Relaxed structures: Sb2STe2

One point defect at a time was put into Sb2STe2: Sb-on-S antisite (site 1 of 3); Te-on-S antisite (site 1 of 3); Te-on-Sb antisite (site 3 of 6). The perfect cell has 30 atoms. Its lattice was held, and the atoms relaxed.

Sb2STe2 (P1), relaxed in PBE+D3(BJ) (VASP):
30
Lattice="-0.0009 -8.2985 -0.0045 -2.3259 0.0052 9.8194 -10.7185 -2.0758 -0.0629" pbc="T T T"
Te -7.175 -8.3 0.187
Te -7.174 -4.151 0.189
Sb -4.59 -8.302 1.985
Sb -1.179 -6.224 2.013
Sb -4.589 -4.153 1.988
Sb -1.179 -2.075 2.016
Sb -8.494 -6.206 2.07
Sb -8.494 -2.056 2.072
S -9.704 -8.301 3.369
S -2.3 -8.302 3.351
S -9.704 -4.152 3.371
S -2.3 -4.153 3.353
Te -5.897 -6.227 3.704
Te -5.896 -2.078 3.706
Te -3.355 -6.222 6.005
Te -3.355 -2.072 6.007
Te -7.278 -8.29 6.064
Te -7.277 -4.141 6.066
S -10.631 -6.222 6.462
S -10.63 -2.072 6.464
Sb -4.695 -8.289 7.69
Sb -4.694 -4.14 7.692
Sb -11.734 -8.308 7.782
Sb -11.734 -4.159 7.784
Sb -8.408 -6.216 7.864
Sb -8.408 -2.067 7.867
Te -5.862 -6.219 9.725
Te -5.861 -2.07 9.727
Te -2.345 -8.294 9.792
Te -2.344 -4.145 9.794

Sb2STe2 (P1), relaxed in PBE+D3 (CP2K):
30
Lattice="-0.0032 -8.4539 -0.0044 -2.3627 0.0044 9.8804 -10.9049 -2.1177 -0.067" pbc="T T T"
Te -7.299 -8.458 0.183
Te -7.297 -4.232 0.185
Sb -4.662 -8.457 1.999
Sb -1.195 -6.346 2.028
Sb -4.66 -4.23 2.001
Sb -1.193 -2.119 2.03
Sb -8.633 -6.317 2.068
Sb -8.631 -2.09 2.07
S -9.877 -8.463 3.372
S -2.344 -8.458 3.364
S -9.875 -4.236 3.374
S -2.342 -4.231 3.367
Te -5.996 -6.343 3.707
Te -5.994 -2.116 3.709
Te -7.4 -8.447 6.119
Te -3.425 -6.341 6.069
Te -7.398 -4.22 6.121
Te -3.423 -2.114 6.071
S -10.813 -6.339 6.5
S -10.812 -2.112 6.502
Sb -4.78 -8.447 7.746
Sb -4.779 -4.22 7.748
Sb -11.936 -8.473 7.83
Sb -11.934 -4.246 7.832
Sb -8.56 -6.333 7.899
Sb -8.559 -2.106 7.901
Te -5.973 -6.337 9.787
Te -5.971 -2.11 9.789
Te -2.382 -8.45 9.853
Te -2.38 -4.223 9.855

A neutral Sb-on-S antisite (site 1 of 3) in Sb2STe2 (P1), 30-atom cell, relaxed in PBE+D3(BJ) (VASP):
30
Lattice="-0.0009 -8.2985 -0.0045 -2.3259 0.0052 9.8194 -10.7185 -2.0758 -0.0629" pbc="T T T"
Te -7.158 -8.29 0.117
Te -7.151 -4.157 0.103
Sb -4.627 -8.294 1.876
Sb -8.451 -6.16 1.89
Sb -8.497 -2.073 2.045
Sb -1.17 -2.025 2.049
Sb -1.132 -6.29 2.111
Sb -4.543 -4.142 2.205
S -9.646 -8.415 3.35
S -2.258 -8.309 3.345
S -9.659 -4.072 3.324
Te -5.949 -6.25 3.662
Te -5.957 -2.048 3.714
Sb -2.149 -4.137 3.926
Te -3.425 -6.285 5.988
Te -7.287 -4.159 5.996
Te -3.419 -2.004 6.011
Te -7.263 -8.274 6.055
S -10.599 -6.223 6.423
S -10.632 -2.083 6.416
Sb -4.702 -4.125 7.609
Sb -11.772 -8.304 7.746
Sb -8.438 -2.069 7.731
Sb -8.418 -6.21 7.848
Sb -11.739 -4.177 7.844
Sb -4.773 -8.294 7.866
Te -2.314 -8.286 9.696
Te -2.383 -4.161 9.727
Te -5.9 -2.113 9.729
Te -5.879 -6.176 9.759

A neutral Sb-on-S antisite (site 1 of 3) in Sb2STe2 (P1), 30-atom cell, relaxed in PBE+D3 (CP2K):
30
Lattice="-0.0032 -8.4539 -0.0044 -2.3627 0.0044 9.8804 -10.9049 -2.1177 -0.067" pbc="T T T"
Te -7.283 -8.439 0.123
Te -7.29 -4.244 0.094
Sb -4.721 -8.447 1.874
Sb -8.582 -6.261 1.885
Sb -1.141 -6.432 2.144
Sb -8.656 -2.112 2.075
Sb -1.184 -2.054 2.062
Sb -4.636 -4.217 2.222
S -9.822 -4.14 3.339
S -9.825 -8.604 3.383
S -2.299 -8.468 3.362
Te -6.048 -6.357 3.67
Te -6.064 -2.09 3.724
Sb -2.201 -4.213 3.904
Te -3.478 -6.385 6.049
Te -7.377 -8.431 6.113
Te -7.406 -4.236 6.051
Te -3.479 -2.068 6.064
S -10.808 -2.116 6.443
S -10.776 -6.348 6.464
Sb -4.783 -4.2 7.655
Sb -8.598 -2.102 7.744
Sb -11.971 -8.463 7.787
Sb -4.851 -8.453 7.927
Sb -8.572 -6.331 7.893
Sb -11.942 -4.273 7.895
Te -2.341 -8.443 9.737
Te -5.98 -6.31 9.821
Te -2.409 -4.236 9.783
Te -5.998 -2.138 9.794

A neutral Te-on-S antisite (site 1 of 3) in Sb2STe2 (P1), 30-atom cell, relaxed in PBE+D3(BJ) (VASP):
30
Lattice="-0.0009 -8.2985 -0.0045 -2.3259 0.0052 9.8194 -10.7185 -2.0758 -0.0629" pbc="T T T"
Te -7.163 -8.288 0.147
Te -7.184 -4.161 0.154
Sb -4.603 -8.299 1.902
Sb -1.123 -6.306 2
Sb -8.48 -6.202 1.993
Sb -1.128 -2.006 1.961
Sb -4.69 -4.15 2.063
Sb -8.484 -2.064 2.077
S -2.264 -8.304 3.314
S -9.668 -4.09 3.342
S -9.658 -8.365 3.351
Te -5.942 -6.264 3.686
Te -5.938 -2.036 3.713
Te -2.204 -4.149 3.754
Te -3.426 -6.302 6.029
Te -7.272 -4.147 6.032
Te -3.424 -1.987 6.05
Te -7.271 -8.281 6.091
S -10.592 -6.223 6.436
S -10.619 -2.07 6.429
Sb -4.702 -4.136 7.641
Sb -11.731 -8.301 7.725
Sb -4.772 -8.291 7.826
Sb -11.736 -4.174 7.774
Sb -8.416 -2.077 7.811
Sb -8.4 -6.208 7.882
Te -13.009 -10.363 9.647
Te -2.348 -4.151 9.742
Te -5.871 -6.169 9.771
Te -5.888 -2.117 9.753

A neutral Te-on-S antisite (site 1 of 3) in Sb2STe2 (P1), 30-atom cell, relaxed in PBE+D3 (CP2K):
30
Lattice="-0.0032 -8.4539 -0.0044 -2.3627 0.0044 9.8804 -10.9049 -2.1177 -0.067" pbc="T T T"
Te -7.286 -8.44 0.146
Te -7.304 -4.246 0.151
Sb -4.694 -8.453 1.913
Sb -1.136 -6.45 2.045
Sb -8.602 -6.304 1.969
Sb -1.139 -2.041 1.96
Sb -4.761 -4.223 2.074
Sb -8.643 -2.104 2.1
S -2.305 -8.457 3.333
S -9.832 -4.151 3.348
S -9.836 -8.56 3.374
Te -6.044 -6.367 3.685
Te -2.24 -4.226 3.75
Te -6.042 -2.082 3.72
Te -7.387 -8.434 6.143
Te -3.487 -6.401 6.086
Te -7.398 -4.228 6.09
Te -3.486 -2.048 6.112
S -10.776 -6.352 6.483
S -10.8 -2.093 6.457
Sb -4.793 -4.214 7.698
Sb -11.926 -8.464 7.756
Sb -11.951 -4.278 7.841
Sb -8.576 -2.108 7.815
Sb -4.848 -8.449 7.873
Sb -8.548 -6.331 7.942
Te -13.231 -10.562 9.7
Te -5.976 -6.299 9.833
Te -2.384 -4.224 9.801
Te -5.993 -2.142 9.816

A neutral Te-on-Sb antisite (site 3 of 6) in Sb2STe2 (P1), 30-atom cell, relaxed in PBE+D3(BJ) (VASP):
30
Lattice="-0.0009 -8.2985 -0.0045 -2.3259 0.0052 9.8194 -10.7185 -2.0758 -0.0629" pbc="T T T"
Te -7.205 -8.296 0.233
Te -7.169 -4.165 0.261
Sb -4.58 -8.29 1.995
Te -8.46 -6.231 1.982
Sb -1.165 -6.248 2.023
Sb -1.167 -2.083 1.958
Sb -4.545 -4.154 2.088
Sb -8.52 -2.086 2.139
S -2.275 -8.31 3.323
S -9.738 -8.343 3.385
S -9.705 -4.16 3.351
S -2.238 -4.119 3.367
Te -5.755 -6.209 3.817
Te -5.906 -2.063 3.753
Te -3.385 -6.227 5.978
Te -7.345 -4.16 6.037
Te -3.353 -2.042 6.016
Te -7.276 -8.271 6.084
S -10.648 -6.228 6.436
S -10.667 -2.047 6.399
Sb -11.744 -8.289 7.727
Sb -4.627 -4.135 7.699
Sb -4.69 -8.291 7.771
Sb -11.735 -4.167 7.755
Sb -8.444 -2.086 7.761
Sb -8.423 -6.204 7.876
Te -5.896 -6.196 9.739
Te -2.401 -4.152 9.699
Te -5.904 -2.07 9.724
Te -2.32 -8.283 9.784

A neutral Te-on-Sb antisite (site 3 of 6) in Sb2STe2 (P1), 30-atom cell, relaxed in PBE+D3 (CP2K):
30
Lattice="-0.0032 -8.4539 -0.0044 -2.3627 0.0044 9.8804 -10.9049 -2.1177 -0.067" pbc="T T T"
Te -7.323 -8.461 0.22
Te -7.283 -4.254 0.267
Sb -1.171 -2.134 1.944
Sb -4.656 -8.44 2.006
Te -8.561 -6.39 1.951
Sb -1.193 -6.395 2.072
Sb -4.61 -4.225 2.107
Sb -8.684 -2.163 2.163
S -2.329 -8.434 3.346
S -9.917 -8.526 3.396
S -9.883 -4.211 3.362
S -2.267 -4.196 3.378
Te -5.848 -6.305 3.824
Te -5.998 -2.093 3.757
Te -3.465 -6.332 6.042
Te -7.391 -8.42 6.136
Te -7.476 -4.237 6.091
Te -3.418 -2.083 6.088
S -10.843 -2.041 6.416
S -10.834 -6.357 6.478
Sb -11.931 -8.468 7.734
Sb -4.777 -8.451 7.832
Sb -11.956 -4.294 7.831
Sb -4.719 -4.208 7.762
Sb -8.606 -2.118 7.757
Sb -8.566 -6.326 7.934
Te -2.359 -8.437 9.843
Te -6.004 -6.306 9.796
Te -2.438 -4.215 9.754
Te -6.016 -2.093 9.791
